Relaxed structures: ScZnInO4

In ScZnInO4, one In atom in 4 was replaced by Si, Ge or Sn. All runs used one cell of 28 atoms, in which the atoms and the lattice relaxed.

Si substituting for In in ScZnInO4 (R3m), 1 in 4, relaxed in PBEsol (VASP):
{"group": "R3m", "cell": {"a": 6.738, "c": 26.086}, "sites": [["In", "9b", 0, 0.5, 0.9996], ["O", "3a", 0, 0, 0.1373], ["O", "3a", 0, 0, 0.2982], ["O", "3a", 0, 0, 0.7015], ["O", "3a", 0, 0, 0.8688], ["O", "9b", 0.0093, 0.5046, 0.1307], ["O", "9b", 0.0566, 0.5283, 0.7016], ["O", "9b", 0.1681, 0.3361, 0.2195], ["O", "9b", 0.1982, 0.3964, 0.6264], ["Sc", "3a", 0, 0, 0.2157], ["Sc", "9b", 0.1682, 0.3364, 0.5466], ["Si", "3a", 0, 0, 0.9972], ["Zn", "3a", 0, 0, 0.7797], ["Zn", "9b", 0.0083, 0.5041, 0.7763]]}
